Relaxed structures: Li4SSe

Films of Li4SSe with (101) faces were cut to different thicknesses. Each has the bulk's composition, and bare surfaces. Indices refer to the conventional cell of the ordered crystal (P4/mmm). On the cubic axes of the simpler crystal in which S and Se aren't told apart, (101) is of the type {111}. The in-plane lattice was held at the bulk's, and all atoms relaxed.

Li4SSe (P4/mmm), relaxed in PBEsol (GPAW):
{"group": "P4/mmm", "cell": {"a": 4.123, "c": 5.846}, "sites": [["Li", "4i", 0, 0.5, 0.2586], ["S", "1d", 0.5, 0.5, 0.5], ["Se", "1a", 0, 0, 0]]}

The (101) surface of Li4SSe (P4/mmm), 6.7 Å film, relaxed in PBEsol (GPAW):
12
Lattice="7.1532 0 0 0 4.1227 0 0 0 18.0827" pbc="T T F"
Li 0.1 0 6.686
Li 3.493 2.061 6.656
Se 4.782 0 7.25
S 1.202 2.061 7.396
Li 6.006 2.061 8.214
Li 2.37 0 8.253
Li 4.81 0 9.829
Li 1.175 2.061 9.869
S 5.978 2.061 10.687
Se 2.398 0 10.832
Li 7.081 0 11.397
Li 3.687 2.061 11.426

The (101) surface of Li4SSe (P4/mmm), 6.7 Å film, relaxed in r2SCAN (VASP):
12
Lattice="7.147 0 0 0 4.1156 0 0 0 18.0827" pbc="T T F"
Li 0.104 0 6.675
Li 3.494 2.058 6.66
Se 4.782 0 7.254
S 1.206 2.058 7.398
Li 2.374 0 8.249
Li 6.008 2.058 8.204
Li 4.8 0 9.833
Li 1.166 2.058 9.879
S 5.968 2.058 10.684
Se 2.392 0 10.829
Li 7.07 0 11.407
Li 3.68 2.058 11.423

The (101) surface of Li4SSe (P4/mmm), 10.0 Å film, relaxed in PBEsol (GPAW):
18
Lattice="7.1532 0 0 0 4.1227 0 0 0 21.4321" pbc="T T F"
Li 0.087 0 6.658
Li 3.502 2.061 6.652
Se 4.788 0 7.261
S 1.193 2.061 7.364
Li 2.367 0 8.191
Li 6.004 2.061 8.219
Li 1.157 2.061 9.85
Li 4.834 0 9.869
Se 2.403 0 10.716
S 5.979 2.061 10.716
Li 7.125 0 11.563
Li 3.648 2.061 11.582
Li 2.438 0 13.241
Li 5.955 2.061 13.214
S 3.612 2.061 14.068
Se 0.017 0 14.171
Li 4.718 0 14.774
Li 1.304 2.061 14.78

The (101) surface of Li4SSe (P4/mmm), 13.4 Å film, relaxed in PBEsol (GPAW):
24
Lattice="7.1532 0 0 0 4.1227 0 0 0 24.7815" pbc="T T F"
Li 3.499 2.061 6.637
Li 0.09 0 6.651
Se 4.787 0 7.242
S 1.194 2.061 7.359
Li 2.37 0 8.187
Li 6.001 2.061 8.203
Li 4.825 0 9.849
Li 1.161 2.061 9.843
Se 2.408 0 10.718
S 5.97 2.061 10.694
Li 7.122 0 11.509
Li 3.644 2.061 11.581
Li 5.939 2.061 13.201
Li 2.461 0 13.273
Se 0.021 0 14.063
S 3.613 2.061 14.087
Li 4.758 0 14.933
Li 1.268 2.061 14.939
Li 0.06 0 16.594
Li 3.583 2.061 16.578
S 1.236 2.061 17.422
Se 4.796 0 17.539
Li 2.34 0 18.13
Li 6.084 2.061 18.144

The (101) surface of Li4SSe (P4/mmm), 16.7 Å film, relaxed in PBEsol (GPAW):
30
Lattice="7.1532 0 0 0 4.1227 0 0 0 28.1308" pbc="T T F"
Li 0.089 0 6.637
Li 3.5 2.061 6.626
Se 4.787 0 7.232
S 1.194 2.061 7.345
Li 2.369 0 8.173
Li 6.001 2.061 8.192
Li 4.827 0 9.839
Li 1.161 2.061 9.829
Se 2.408 0 10.702
S 5.972 2.061 10.686
Li 7.125 0 11.503
Li 3.642 2.061 11.566
Li 5.944 2.061 13.192
Li 2.452 0 13.254
Se 0.027 0 14.065
S 3.604 2.061 14.065
Li 4.756 0 14.877
Li 1.264 2.061 14.939
Li 0.082 0 16.628
Li 3.566 2.061 16.565
Se 4.8 0 17.429
S 1.236 2.061 17.445
Li 2.381 0 18.292
Li 6.047 2.061 18.302
Li 1.207 2.061 19.938
Li 4.838 0 19.958
S 6.014 2.061 20.786
Se 2.42 0 20.899
Li 7.119 0 21.494
Li 3.708 2.061 21.505
